Relaxed structures: TiCu2Al

In TiCu2Al, one Al atom in 8 was replaced by Mg, Ag or Au. All runs used one cell of 32 atoms, in which the atoms and the lattice relaxed.

Mg substituting for Al in TiCu2Al (Fm-3m), 1 in 8, relaxed in r2SCAN:
{"group": "Fm-3m", "cell": {"a": 11.993}, "sites": [["Al", "4a", 0, 0, 0], ["Al", "24d", 0, 0.25, 0.25], ["Cu", "32f", 0.1255, 0.1255, 0.1255], ["Cu", "32f", 0.127, 0.127, 0.373], ["Mg", "4b", 0, 0, 0.5], ["Ti", "8c", 0.25, 0.25, 0.25], ["Ti", "24e", 0, 0, 0.249]]}

Mg substituting for Al in TiCu2Al (Fm-3m), 1 in 8, relaxed in PBEsol:
{"group": "Fm-3m", "cell": {"a": 11.946}, "sites": [["Al", "4a", 0, 0, 0], ["Al", "24d", 0, 0.25, 0.25], ["Cu", "32f", 0.1255, 0.1255, 0.1255], ["Cu", "32f", 0.1269, 0.1269, 0.3731], ["Mg", "4b", 0, 0, 0.5], ["Ti", "8c", 0.25, 0.25, 0.25], ["Ti", "24e", 0, 0, 0.2491]]}

Mg substituting for Al in TiCu2Al (Fm-3m), 1 in 8, relaxed in HISS:
{"group": "Fm-3m", "cell": {"a": 12.007}, "sites": [["Al", "4a", 0, 0, 0], ["Al", "24d", 0, 0.25, 0.25], ["Cu", "32f", 0.1255, 0.1255, 0.1255], ["Cu", "32f", 0.1267, 0.1267, 0.3733], ["Mg", "4b", 0, 0, 0.5], ["Ti", "8c", 0.25, 0.25, 0.25], ["Ti", "24e", 0, 0, 0.2489]]}

Mg substituting for Al in TiCu2Al (Fm-3m), 1 in 8, relaxed in HSE06:
{"group": "Fm-3m", "cell": {"a": 12.044}, "sites": [["Al", "4a", 0, 0, 0], ["Al", "24d", 0, 0.25, 0.25], ["Cu", "32f", 0.1255, 0.1255, 0.1255], ["Cu", "32f", 0.1267, 0.1267, 0.3733], ["Mg", "4b", 0, 0, 0.5], ["Ti", "8c", 0.25, 0.25, 0.25], ["Ti", "24e", 0, 0, 0.2488]]}

Ag substituting for Al in TiCu2Al (Fm-3m), 1 in 8, relaxed in r2SCAN:
{"group": "Fm-3m", "cell": {"a": 11.979}, "sites": [["Ag", "4b", 0, 0, 0.5], ["Al", "4a", 0, 0, 0], ["Al", "24d", 0, 0.25, 0.25], ["Cu", "32f", 0.1251, 0.1251, 0.1251], ["Cu", "32f", 0.1278, 0.1278, 0.3722], ["Ti", "8c", 0.25, 0.25, 0.25], ["Ti", "24e", 0, 0, 0.2498]]}

Ag substituting for Al in TiCu2Al (Fm-3m), 1 in 8, relaxed in PBEsol:
{"group": "Fm-3m", "cell": {"a": 11.929}, "sites": [["Ag", "4b", 0, 0, 0.5], ["Al", "4a", 0, 0, 0], ["Al", "24d", 0, 0.25, 0.25], ["Cu", "32f", 0.125, 0.125, 0.125], ["Cu", "32f", 0.1277, 0.1277, 0.3723], ["Ti", "8c", 0.25, 0.25, 0.25], ["Ti", "24e", 0, 0, 0.2501]]}

Ag substituting for Al in TiCu2Al (Fm-3m), 1 in 8, relaxed in HISS:
{"group": "Fm-3m", "cell": {"a": 11.993}, "sites": [["Ag", "4b", 0, 0, 0.5], ["Al", "4a", 0, 0, 0], ["Al", "24d", 0, 0.25, 0.25], ["Cu", "32f", 0.1254, 0.1254, 0.1254], ["Cu", "32f", 0.1275, 0.1275, 0.3725], ["Ti", "8c", 0.25, 0.25, 0.25], ["Ti", "24e", 0, 0, 0.249]]}

Ag substituting for Al in TiCu2Al (Fm-3m), 1 in 8, relaxed in HSE06:
{"group": "Fm-3m", "cell": {"a": 12.029}, "sites": [["Ag", "4b", 0, 0, 0.5], ["Al", "4a", 0, 0, 0], ["Al", "24d", 0, 0.25, 0.25], ["Cu", "32f", 0.1254, 0.1254, 0.1254], ["Cu", "32f", 0.1275, 0.1275, 0.3725], ["Ti", "8c", 0.25, 0.25, 0.25], ["Ti", "24e", 0, 0, 0.2491]]}

Au substituting for Al in TiCu2Al (Fm-3m), 1 in 8, relaxed in r2SCAN:
{"group": "Fm-3m", "cell": {"a": 11.977}, "sites": [["Al", "4a", 0, 0, 0], ["Al", "24d", 0, 0.25, 0.25], ["Au", "4b", 0, 0, 0.5], ["Cu", "32f", 0.1249, 0.1249, 0.1249], ["Cu", "32f", 0.1283, 0.1283, 0.3717], ["Ti", "8c", 0.25, 0.25, 0.25], ["Ti", "24e", 0, 0, 0.2503]]}

Au substituting for Al in TiCu2Al (Fm-3m), 1 in 8, relaxed in PBEsol:
{"group": "Fm-3m", "cell": {"a": 11.928}, "sites": [["Al", "4a", 0, 0, 0], ["Al", "24d", 0, 0.25, 0.25], ["Au", "4b", 0, 0, 0.5], ["Cu", "32f", 0.1248, 0.1248, 0.1248], ["Cu", "32f", 0.1282, 0.1282, 0.3718], ["Ti", "8c", 0.25, 0.25, 0.25], ["Ti", "24e", 0, 0, 0.2507]]}

Au substituting for Al in TiCu2Al (Fm-3m), 1 in 8, relaxed in HISS:
{"group": "Fm-3m", "cell": {"a": 11.987}, "sites": [["Al", "4a", 0, 0, 0], ["Al", "24d", 0, 0.25, 0.25], ["Au", "4b", 0, 0, 0.5], ["Cu", "32f", 0.1253, 0.1253, 0.1253], ["Cu", "32f", 0.1278, 0.1278, 0.3722], ["Ti", "8c", 0.25, 0.25, 0.25], ["Ti", "24e", 0, 0, 0.2496]]}

Au substituting for Al in TiCu2Al (Fm-3m), 1 in 8, relaxed in HSE06:
{"group": "Fm-3m", "cell": {"a": 12.024}, "sites": [["Al", "4a", 0, 0, 0], ["Al", "24d", 0, 0.25, 0.25], ["Au", "4b", 0, 0, 0.5], ["Cu", "32f", 0.1252, 0.1252, 0.1252], ["Cu", "32f", 0.1279, 0.1279, 0.3721], ["Ti", "8c", 0.25, 0.25, 0.25], ["Ti", "24e", 0, 0, 0.2497]]}
